Relaxed structures: HgZnSeTe

Films of HgZnSeTe with (11-20) faces were cut to different thicknesses. Each has the bulk's composition, and bare surfaces. Indices refer to the conventional cell of the ordered crystal (R3m). The in-plane lattice was held at the bulk's, and all atoms relaxed.

The (11-20) surface of HgZnSeTe (R3m), 4.4 Å film, relaxed in PBE (GPAW):
8
Lattice="7.6652 0.0023 0 -2.4908 7.1431 0 0 0 15.1883" pbc="T T F"
Te 6.685 0.836 6.056
Se 1.401 4.258 6.564
Zn 1.127 1.911 7.221
Hg 3.675 5.501 7.272
Hg 4.92 1.929 7.916
Zn -0.119 5.483 7.967
Se 2.647 0.686 8.625
Te 5.439 4.407 9.132

The (11-20) surface of HgZnSeTe (R3m), 6.6 Å film, relaxed in PBE (GPAW):
12
Lattice="7.6652 0.0023 0 -2.4908 7.1431 0 0 0 17.3766" pbc="T T F"
Te 6.558 1.017 6.136
Se 1.218 4.306 6.563
Hg 3.542 5.522 6.815
Zn 1.175 1.913 7.112
Se 2.658 0.718 8.688
Hg 5.384 1.617 8.688
Te 5.367 4.455 8.688
Zn 0.268 5.21 8.688
Zn 1.175 1.913 10.265
Hg 3.542 5.522 10.561
Se 1.218 4.306 10.814
Te 6.558 1.017 11.24

The (11-20) surface of HgZnSeTe (R3m), 8.8 Å film, relaxed in PBE (GPAW):
16
Lattice="7.6652 0.0023 0 -2.4908 7.1431 0 0 0 19.565" pbc="T T F"
Te 6.621 0.964 5.967
Se 1.241 4.338 6.665
Hg 3.584 5.568 6.981
Zn 1.085 1.941 7.196
Hg 5.124 1.709 8.241
Se 2.579 0.754 8.736
Zn 0.215 5.279 8.69
Te 5.326 4.459 8.87
Te 6.571 0.888 10.695
Se 1.334 4.326 10.829
Zn 1.461 1.707 10.875
Hg 3.879 5.281 11.324
Zn -0.161 5.512 12.369
Hg 4.83 1.996 12.584
Se 2.486 0.766 12.9
Te 5.376 4.535 13.598
